Tetragonal CrFe2AuN from first principles

CrFe2AuN was modelled from CrMn2AuN (P4/mmm) by replacing Mn by Fe.

The geometry is from PBEsol (VASP, 520 eV cutoff) under symmetry constraints. Single-point runs followed with MVS (VASP). Values from the machine-learned potential PET-OMat-S follow a separate relaxation.

Computing times, on virtual CPUs of a shared Intel Xeon server
Method | k-points | One run
PBEsol (VASP) | 10×10×11 | 3.3 min on 2 CPUs
MVS (VASP) | 10×10×11 | 9.3 min on 2 CPUs
PET-OMat-S | n/a | under 1 s on 1 CPU
One run is the wall time to compute the 5-atom cell from scratch, at fixed geometry with those k-points, plus any analysis of its bands, orbitals and charges, which differs between methods.

MVS is the meta-GGA “made very simple”, a forerunner of SCAN. The density of states is a broadened average over interpolated bands, and can be 20% or more from the value at the Fermi level itself. Bulk CrFe2AuN was computed with parallel spins. At its relaxed geometry under PBEsol, the lower of two antiparallel starts ends within 15 meV per magnetic atom, so the true order is left open.

The crystal is tetragonal (P4/mmm). Its primitive cell in extended XYZ format, in Å:
5
Lattice="3.8526 0 0 0 3.8526 0 0 0 3.8045" pbc="T T T"
N 0 0 1.902
Cr 0 0 0
Fe 0 1.926 1.902
Fe 1.926 0 1.902
Au 1.926 1.926 0

Property | PBEsol | PET-OMat-S | MVS
Formation energy (eV/atom) | −0.156 | −0.119 | n/a
Spin moment per atom (μB) | 1.22 | n/a | 1.61
Volume per atom (Å³) | 11.29 | 11.67 | n/a
Bulk modulus (GPa) | 222 | 78 | n/a
Density of states at E_F (states/eV per atom) | 0.99 | n/a | 0.72
Shear modulus (GPa) | 102 | 72 | n/a
Debye temperature from elasticity (K) | 451 | 375 | n/a

It has no band gap in PBEsol, and the states at the Fermi level are mainly Fe d and Cr d. The hybrid HSE06 in the program VASP has no result, as it failed a test of convergence. PBEsol+DMFT in the program w2dynamics has no result, as it moved more charge than its fixed density allows.

At 0 K, PET-OMat-S finds no imaginary vibration in a supercell of 40 atoms.